Relaxed structures: Ga2NAs

Biaxial strain was applied to Ga2NAs in the (001) plane. Positive strain is tensile. Indices refer to the conventional cell of the ordered crystal (Cm). The atoms and the rest of the lattice relaxed, so that the only stress is the imposed one.

Ga2NAs (Cm), relaxed in r2SCAN (VASP):
{"group": "Cm", "cell": {"a": 13.39, "b": 3.59, "c": 8.581, "beta": 105.7}, "sites": [["As", "2a", 0.0023, 0.5, 0.1502], ["As", "2a", 0.1812, 0, 0.5012], ["As", "2a", 0.2446, 0, 0.0818], ["Ga", "2a", 0.0406, 0, 0.6331], ["Ga", "2a", 0.1141, 0, 0.2146], ["Ga", "2a", 0.2204, 0.5, 0.8918], ["Ga", "2a", 0.2983, 0.5, 0.5708], ["Ga", "2a", 0.3949, 0, 0.3307], ["Ga", "2a", 0.4348, 0, 0.8607], ["N", "2a", 0.0569, 0.5, 0.7559], ["N", "2a", 0.3525, 0.5, 0.8044], ["N", "2a", 0.4076, 0.5, 0.4569]]}

Ga2NAs (Cm), relaxed in PBEsol (VASP):
{"group": "Cm", "cell": {"a": 13.354, "b": 3.561, "c": 8.614, "beta": 105.64}, "sites": [["As", "2a", 0.0006, 0.5, 0.1497], ["As", "2a", 0.1795, 0, 0.4985], ["As", "2a", 0.2475, 0, 0.0824], ["Ga", "2a", 0.0408, 0, 0.6348], ["Ga", "2a", 0.1155, 0, 0.2122], ["Ga", "2a", 0.2192, 0.5, 0.8888], ["Ga", "2a", 0.2984, 0.5, 0.5711], ["Ga", "2a", 0.3957, 0, 0.3351], ["Ga", "2a", 0.4338, 0, 0.8602], ["N", "2a", 0.0571, 0.5, 0.7572], ["N", "2a", 0.3517, 0.5, 0.8032], ["N", "2a", 0.4081, 0.5, 0.4589]]}

Ga2NAs (Cm), relaxed in vdW-DF-cx (SIESTA):
{"group": "Cm", "cell": {"a": 13.549, "b": 3.611, "c": 8.699, "beta": 105.67}, "sites": [["As", "2a", 0.001, 0.5, 0.1497], ["As", "2a", 0.1802, 0, 0.5], ["As", "2a", 0.2467, 0, 0.0825], ["Ga", "2a", 0.0405, 0, 0.6337], ["Ga", "2a", 0.115, 0, 0.2131], ["Ga", "2a", 0.2193, 0.5, 0.8894], ["Ga", "2a", 0.2987, 0.5, 0.5714], ["Ga", "2a", 0.3954, 0, 0.3337], ["Ga", "2a", 0.4343, 0, 0.8599], ["N", "2a", 0.057, 0.5, 0.7566], ["N", "2a", 0.3521, 0.5, 0.8039], ["N", "2a", 0.4079, 0.5, 0.4582]]}

Ga2NAs (Cm), -1% biaxial strain in the (001) plane, relaxed in r2SCAN (VASP):
{"group": "Cm", "cell": {"a": 13.254, "b": 3.554, "c": 8.644, "beta": 105.54}, "sites": [["As", "2a", 0.0014, 0.5, 0.1492], ["As", "2a", 0.1803, 0, 0.4991], ["As", "2a", 0.2454, 0, 0.0817], ["Ga", "2a", 0.041, 0, 0.6332], ["Ga", "2a", 0.115, 0, 0.2151], ["Ga", "2a", 0.2194, 0.5, 0.8915], ["Ga", "2a", 0.2984, 0.5, 0.5718], ["Ga", "2a", 0.3952, 0, 0.3314], ["Ga", "2a", 0.4348, 0, 0.8614], ["N", "2a", 0.0574, 0.5, 0.7566], ["N", "2a", 0.352, 0.5, 0.8037], ["N", "2a", 0.4078, 0.5, 0.4572]]}

Ga2NAs (Cm), -1% biaxial strain in the (001) plane, relaxed in PBEsol (VASP):
{"group": "Cm", "cell": {"a": 13.221, "b": 3.525, "c": 8.683, "beta": 105.46}, "sites": [["As", "2a", 0.1783, 0, 0.4958], ["As", "2a", 0.2489, 0, 0.0828], ["As", "2a", 0.4995, 0, 0.1483], ["Ga", "2a", 0.0413, 0, 0.6352], ["Ga", "2a", 0.1164, 0, 0.2122], ["Ga", "2a", 0.2183, 0.5, 0.8886], ["Ga", "2a", 0.2983, 0.5, 0.5719], ["Ga", "2a", 0.3965, 0, 0.3366], ["Ga", "2a", 0.4336, 0, 0.8606], ["N", "2a", 0.0575, 0.5, 0.7581], ["N", "2a", 0.3509, 0.5, 0.8022], ["N", "2a", 0.4085, 0.5, 0.4597]]}

Ga2NAs (Cm), -1% biaxial strain in the (001) plane, relaxed in vdW-DF-cx (SIESTA):
{"group": "Cm", "cell": {"a": 13.412, "b": 3.575, "c": 8.769, "beta": 105.48}, "sites": [["As", "2a", 0, 0.5, 0.1483], ["As", "2a", 0.1792, 0, 0.4977], ["As", "2a", 0.2479, 0, 0.0827], ["Ga", "2a", 0.0409, 0, 0.634], ["Ga", "2a", 0.1161, 0, 0.2134], ["Ga", "2a", 0.2183, 0.5, 0.8893], ["Ga", "2a", 0.2987, 0.5, 0.5724], ["Ga", "2a", 0.396, 0, 0.3348], ["Ga", "2a", 0.4341, 0, 0.8603], ["N", "2a", 0.0572, 0.5, 0.7573], ["N", "2a", 0.3513, 0.5, 0.803], ["N", "2a", 0.4082, 0.5, 0.4588]]}

Ga2NAs (Cm), -0.5% biaxial strain in the (001) plane, relaxed in r2SCAN (VASP):
{"group": "Cm", "cell": {"a": 13.321, "b": 3.572, "c": 8.612, "beta": 105.62}, "sites": [["As", "2a", 0.0019, 0.5, 0.1497], ["As", "2a", 0.1807, 0, 0.5001], ["As", "2a", 0.245, 0, 0.0817], ["Ga", "2a", 0.0408, 0, 0.6333], ["Ga", "2a", 0.1145, 0, 0.2147], ["Ga", "2a", 0.2199, 0.5, 0.8917], ["Ga", "2a", 0.2983, 0.5, 0.5712], ["Ga", "2a", 0.3952, 0, 0.3311], ["Ga", "2a", 0.4347, 0, 0.8611], ["N", "2a", 0.0571, 0.5, 0.7563], ["N", "2a", 0.3522, 0.5, 0.804], ["N", "2a", 0.4077, 0.5, 0.4571]]}

Ga2NAs (Cm), -0.5% biaxial strain in the (001) plane, relaxed in PBEsol (VASP):
{"group": "Cm", "cell": {"a": 13.288, "b": 3.543, "c": 8.648, "beta": 105.55}, "sites": [["As", "2a", 0.0001, 0.5, 0.149], ["As", "2a", 0.1789, 0, 0.4972], ["As", "2a", 0.2482, 0, 0.0826], ["Ga", "2a", 0.041, 0, 0.635], ["Ga", "2a", 0.1159, 0, 0.2122], ["Ga", "2a", 0.2188, 0.5, 0.8887], ["Ga", "2a", 0.2984, 0.5, 0.5715], ["Ga", "2a", 0.396, 0, 0.3358], ["Ga", "2a", 0.4337, 0, 0.8604], ["N", "2a", 0.0573, 0.5, 0.7577], ["N", "2a", 0.3513, 0.5, 0.8027], ["N", "2a", 0.4083, 0.5, 0.4593]]}

Ga2NAs (Cm), -0.5% biaxial strain in the (001) plane, relaxed in vdW-DF-cx (SIESTA):
{"group": "Cm", "cell": {"a": 13.48, "b": 3.593, "c": 8.735, "beta": 105.58}, "sites": [["As", "2a", 0.0005, 0.5, 0.1489], ["As", "2a", 0.1796, 0, 0.4988], ["As", "2a", 0.2473, 0, 0.0827], ["Ga", "2a", 0.0407, 0, 0.6338], ["Ga", "2a", 0.1155, 0, 0.2132], ["Ga", "2a", 0.219, 0.5, 0.8894], ["Ga", "2a", 0.2987, 0.5, 0.5719], ["Ga", "2a", 0.3956, 0, 0.3342], ["Ga", "2a", 0.4342, 0, 0.8601], ["N", "2a", 0.0571, 0.5, 0.757], ["N", "2a", 0.3518, 0.5, 0.8034], ["N", "2a", 0.408, 0.5, 0.4585]]}

Ga2NAs (Cm), +0.5% biaxial strain in the (001) plane, relaxed in r2SCAN (VASP):
{"group": "Cm", "cell": {"a": 13.455, "b": 3.608, "c": 8.55, "beta": 105.77}, "sites": [["As", "2a", 0.0026, 0.5, 0.1508], ["As", "2a", 0.1817, 0, 0.5022], ["As", "2a", 0.2441, 0, 0.0817], ["Ga", "2a", 0.0405, 0, 0.633], ["Ga", "2a", 0.1136, 0, 0.2145], ["Ga", "2a", 0.221, 0.5, 0.8921], ["Ga", "2a", 0.2982, 0.5, 0.5704], ["Ga", "2a", 0.3947, 0, 0.3303], ["Ga", "2a", 0.4349, 0, 0.8603], ["N", "2a", 0.0566, 0.5, 0.7553], ["N", "2a", 0.3528, 0.5, 0.8048], ["N", "2a", 0.4074, 0.5, 0.4566]]}

Ga2NAs (Cm), +0.5% biaxial strain in the (001) plane, relaxed in PBEsol (VASP):
{"group": "Cm", "cell": {"a": 13.422, "b": 3.579, "c": 8.579, "beta": 105.73}, "sites": [["As", "2a", 0.0012, 0.5, 0.1505], ["As", "2a", 0.1802, 0, 0.4998], ["As", "2a", 0.2468, 0, 0.0822], ["Ga", "2a", 0.0405, 0, 0.6345], ["Ga", "2a", 0.115, 0, 0.2122], ["Ga", "2a", 0.2196, 0.5, 0.8888], ["Ga", "2a", 0.2985, 0.5, 0.5707], ["Ga", "2a", 0.3953, 0, 0.3344], ["Ga", "2a", 0.434, 0, 0.86], ["N", "2a", 0.0569, 0.5, 0.7566], ["N", "2a", 0.3521, 0.5, 0.8038], ["N", "2a", 0.4079, 0.5, 0.4585]]}

Ga2NAs (Cm), +0.5% biaxial strain in the (001) plane, relaxed in vdW-DF-cx (SIESTA):
{"group": "Cm", "cell": {"a": 13.616, "b": 3.629, "c": 8.666, "beta": 105.74}, "sites": [["As", "2a", 0.0015, 0.5, 0.1503], ["As", "2a", 0.1808, 0, 0.5013], ["As", "2a", 0.2461, 0, 0.0824], ["Ga", "2a", 0.0403, 0, 0.6334], ["Ga", "2a", 0.1147, 0, 0.2132], ["Ga", "2a", 0.2195, 0.5, 0.8894], ["Ga", "2a", 0.2988, 0.5, 0.571], ["Ga", "2a", 0.3951, 0, 0.3332], ["Ga", "2a", 0.4343, 0, 0.8596], ["N", "2a", 0.0567, 0.5, 0.756], ["N", "2a", 0.3525, 0.5, 0.8044], ["N", "2a", 0.4077, 0.5, 0.4578]]}

Ga2NAs (Cm), +1% biaxial strain in the (001) plane, relaxed in r2SCAN (VASP):
{"group": "Cm", "cell": {"a": 13.522, "b": 3.626, "c": 8.52, "beta": 105.83}, "sites": [["As", "2a", 0.0031, 0.5, 0.1514], ["As", "2a", 0.1822, 0, 0.5034], ["As", "2a", 0.2436, 0, 0.0816], ["Ga", "2a", 0.0402, 0, 0.6327], ["Ga", "2a", 0.1133, 0, 0.2145], ["Ga", "2a", 0.2214, 0.5, 0.8922], ["Ga", "2a", 0.2983, 0.5, 0.5701], ["Ga", "2a", 0.3944, 0, 0.3298], ["Ga", "2a", 0.435, 0, 0.86], ["N", "2a", 0.0562, 0.5, 0.7546], ["N", "2a", 0.3531, 0.5, 0.8054], ["N", "2a", 0.4072, 0.5, 0.4563]]}

Ga2NAs (Cm), +1% biaxial strain in the (001) plane, relaxed in PBEsol (VASP):
{"group": "Cm", "cell": {"a": 13.488, "b": 3.597, "c": 8.545, "beta": 105.81}, "sites": [["As", "2a", 0.0017, 0.5, 0.1512], ["As", "2a", 0.1808, 0, 0.5012], ["As", "2a", 0.2461, 0, 0.0819], ["Ga", "2a", 0.0402, 0, 0.6342], ["Ga", "2a", 0.1146, 0, 0.2123], ["Ga", "2a", 0.22, 0.5, 0.8889], ["Ga", "2a", 0.2986, 0.5, 0.5704], ["Ga", "2a", 0.3949, 0, 0.3337], ["Ga", "2a", 0.4341, 0, 0.8598], ["N", "2a", 0.0566, 0.5, 0.756], ["N", "2a", 0.3525, 0.5, 0.8044], ["N", "2a", 0.4077, 0.5, 0.458]]}

Ga2NAs (Cm), +1% biaxial strain in the (001) plane, relaxed in vdW-DF-cx (SIESTA):
{"group": "Cm", "cell": {"a": 13.683, "b": 3.647, "c": 8.631, "beta": 105.81}, "sites": [["As", "2a", 0.0021, 0.5, 0.151], ["As", "2a", 0.1813, 0, 0.5027], ["As", "2a", 0.2456, 0, 0.0822], ["Ga", "2a", 0.04, 0, 0.6331], ["Ga", "2a", 0.1143, 0, 0.2133], ["Ga", "2a", 0.2199, 0.5, 0.8895], ["Ga", "2a", 0.2988, 0.5, 0.5707], ["Ga", "2a", 0.3949, 0, 0.3326], ["Ga", "2a", 0.4344, 0, 0.8592], ["N", "2a", 0.0564, 0.5, 0.7554], ["N", "2a", 0.3528, 0.5, 0.8049], ["N", "2a", 0.4075, 0.5, 0.4574]]}

Ga2NAs (Cm), +1% biaxial strain in the (001) plane, other dimensions held, relaxed in r2SCAN (VASP):
{"group": "Cm", "cell": {"a": 13.522, "b": 3.626, "c": 8.587, "beta": 105.85}, "sites": [["As", "2a", 0.0027, 0.5, 0.151], ["As", "2a", 0.182, 0, 0.5024], ["As", "2a", 0.2436, 0, 0.0817], ["Ga", "2a", 0.0404, 0, 0.6325], ["Ga", "2a", 0.1134, 0, 0.2148], ["Ga", "2a", 0.2214, 0.5, 0.8926], ["Ga", "2a", 0.2984, 0.5, 0.5706], ["Ga", "2a", 0.3945, 0, 0.3301], ["Ga", "2a", 0.4352, 0, 0.8601], ["N", "2a", 0.0563, 0.5, 0.7547], ["N", "2a", 0.3528, 0.5, 0.8047], ["N", "2a", 0.4073, 0.5, 0.4568]]}

Ga2NAs (Cm), +1% biaxial strain in the (001) plane, other dimensions held, relaxed in PBEsol (VASP):
{"group": "Cm", "cell": {"a": 13.488, "b": 3.597, "c": 8.62, "beta": 105.79}, "sites": [["As", "2a", 0.0012, 0.5, 0.1506], ["As", "2a", 0.1806, 0, 0.5], ["As", "2a", 0.2462, 0, 0.0822], ["Ga", "2a", 0.0405, 0, 0.634], ["Ga", "2a", 0.1147, 0, 0.2127], ["Ga", "2a", 0.22, 0.5, 0.8894], ["Ga", "2a", 0.2987, 0.5, 0.571], ["Ga", "2a", 0.3952, 0, 0.3341], ["Ga", "2a", 0.4342, 0, 0.8598], ["N", "2a", 0.0567, 0.5, 0.7561], ["N", "2a", 0.3521, 0.5, 0.8036], ["N", "2a", 0.4078, 0.5, 0.4586]]}

Ga2NAs (Cm), +1% biaxial strain in the (001) plane, other dimensions held, relaxed in vdW-DF-cx (SIESTA):
{"group": "Cm", "cell": {"a": 13.683, "b": 3.647, "c": 8.706, "beta": 105.82}, "sites": [["As", "2a", 0.0017, 0.5, 0.1503], ["As", "2a", 0.1809, 0, 0.5013], ["As", "2a", 0.2457, 0, 0.0826], ["Ga", "2a", 0.0401, 0, 0.6331], ["Ga", "2a", 0.1145, 0, 0.2135], ["Ga", "2a", 0.22, 0.5, 0.8902], ["Ga", "2a", 0.2987, 0.5, 0.571], ["Ga", "2a", 0.3952, 0, 0.333], ["Ga", "2a", 0.4346, 0, 0.8592], ["N", "2a", 0.0566, 0.5, 0.7556], ["N", "2a", 0.3523, 0.5, 0.8041], ["N", "2a", 0.4076, 0.5, 0.458]]}
